PdIn3Zn4 (P4/mmm)

PdIn3Zn4 was modelled from NiAu3Zn4 (P4/mmm) by replacing Ni by Pd, then replacing Au by In.

The DFT code relaxed the cell in r2SCAN, with the DFT code's soft PAW datasets, plane waves to 500 eV, Gaussian smearing of 0.1 eV. A copy was also relaxed with the hybrid HSE06, PBEsol and the machine-learned potential PET-OMAD-S.

Computing times, on virtual CPUs of a shared AMD EPYC server
Method | k-points | One run
r2SCAN | 11×11×3 | 46 s on 1 CPU
PBEsol | 11×11×3 | 30 s on 1 CPU
r2SCAN+D3(BJ)-ATM+SOC | 11×11×3 | 79 s on 1 CPU
HSE06 | 9×9×3 | 36 s on 6 CPUs
HISS | 9×9×3 | 48 s on 6 CPUs
PET-OMAD-S | n/a | under 1 s on 1 CPU
One run is the wall time to compute the 8-atom cell from scratch, at fixed geometry with those k-points, plus any analysis of its bands, orbitals and charges, which differs between methods.

A machine-learned potential finds that this structure, once disturbed, distorts and gains at least 35 meV per atom. HSE06 tends to make a metal's bands too wide and its moments too large, so a GGA is often nearer to measurement. The density of states is a broadened average over interpolated bands, and can be 20% or more from the value at the Fermi level itself.

Property | r2SCAN | HSE06 | PBEsol | PET-OMAD-S
Formation energy (eV/atom) | −0.026 | −0.099 | −0.029 | −0.040
Volume per atom (Å³) | 18.54 | 19.13 | 18.22 | 18.23
Bulk modulus (GPa) | n/a | n/a | 67 | n/a
Density of states at E_F (states/eV per atom) | 0.30 | 0.25 | 0.33 | n/a
Highest phonon at Γ (cm⁻¹) | 178 | 170 | 180 | 168

It has no band gap in r2SCAN, and the states at the Fermi level are mainly In p and Zn s. It has none in HSE06 or HISS either.

At 0 K, r2SCAN finds a vibration that is very soft or unstable.

The crystal is tetragonal (P4/mmm). Its primitive cell in JSON:
{"lattice_angstrom": [[3.1788, 0.0, 0.0], [0.0, 3.1788, 0.0], [0.0, 0.0, 14.6773]], "species": ["Pd", "Zn", "Zn", "Zn", "Zn", "In", "In", "In"], "fractional": [[0.0, 0.0, 0.0], [0.5, 0.5, 0.0919], [0.5, 0.5, 0.9081], [0.5, 0.5, 0.3598], [0.5, 0.5, 0.6402], [0.0, 0.0, 0.5], [0.0, 0.0, 0.2252], [0.0, 0.0, 0.7748]]}